Crystal record: LuGaO3 (Pm-3m)

LuGaO3 was built from LaGaO3 (Pm-3m) by replacing La by Lu.

HSE06: hybrid DFT (VASP), gave the structure
r2SCAN: meta-GGA DFT (VASP), relaxed for itself
MACE-MPA-0: machine-learned potential, relaxed for itself
rSCAN: meta-GGA DFT (GPAW), relaxed for itself

Computing times, on virtual CPUs of a shared Intel Xeon server
Method | k-points | One run
HSE06 (VASP) | 4×4×4 | not given
r2SCAN (VASP) | 7×7×7 | not given
rSCAN (GPAW) | 7×7×7 | 66 s on 2 CPUs
DD-RSH-CAM (VASP) | 4×4×4 | not given
HSE06+BSE (VASP) | 8×8×8 | not given
MACE-MPA-0 | n/a | under 1 s on 1 CPU
One run is the wall time to compute the 5-atom cell from scratch, at fixed geometry with those k-points, plus any analysis of its bands, orbitals and charges, which differs between methods. One run of DD-RSH-CAM (VASP) leaves out the run for its permittivity. Semilocal runs correct the energies, forces and stresses of HSE06 (VASP) for a coarse k-mesh, and a single run's time leaves them out. The time of a method with +BSE in its name includes its semilocal bands and screening, but not the run whose gap it borrows.

A machine-learned potential finds that this structure, once disturbed, distorts and gains at least 425 meV per atom. The HSE06 k-mesh is coarse, which can put its gap about 0.05 eV off.

Property | Method and value
Band gap (eV) | HSE06 gives 4.59, r2SCAN gives 3.55, rSCAN gives 3.55
Formation energy (eV/atom) | HSE06 gives −2.478, r2SCAN gives −2.633, MACE-MPA-0 gives −2.482, rSCAN gives −2.568
Volume per atom (Å³) | HSE06 gives 10.79, r2SCAN gives 10.81, MACE-MPA-0 gives 10.97, rSCAN gives 11.00
Bulk modulus (GPa) | MACE-MPA-0 gives 196
Harmonic-mean electron mass (m_e) | HSE06 gives 0.475, r2SCAN gives 0.497, rSCAN gives 0.505
Harmonic-mean hole mass (m_e) | HSE06 gives 0.77, r2SCAN gives 0.80, rSCAN gives 0.80
Shear modulus (GPa) | MACE-MPA-0 gives 91
Debye temperature from elasticity (K) | MACE-MPA-0 gives 478
Highest TO phonon at Γ (cm⁻¹) | MACE-MPA-0 gives 749

In HSE06 the gap is indirect; the valence edge is mainly O p; the conduction edge is mainly Lu d. Excitons were added by the Bethe-Salpeter equation (HSE06+BSE, in VASP), on PBEsol bands moved rigidly to the gap of HSE06. The equation's k-mesh and limited bands can put its refractive index 5% off, or 10% near the absorption edge. HSE06's gap is often 1 to 3 eV too narrow in a wide-gap crystal, and about 1 eV in a thin film, which puts the excitons too low by as much, and an index up to 15% too high. In HSE06+BSE, the mean refractive index at 589 nm is 2.26.

At 0 K, PBEsol in the program VASP finds it unstable, with imaginary vibration at the zone centre (down to 171i cm⁻¹).

Cubic, Pm-3m (No. 221), with a = 3.778 Å
O 3c (0, 1/2, 1/2)
Ga 1b (1/2, 1/2, 1/2)
Lu 1a (0, 0, 0)

Ga has 6 O at 1.89 Å.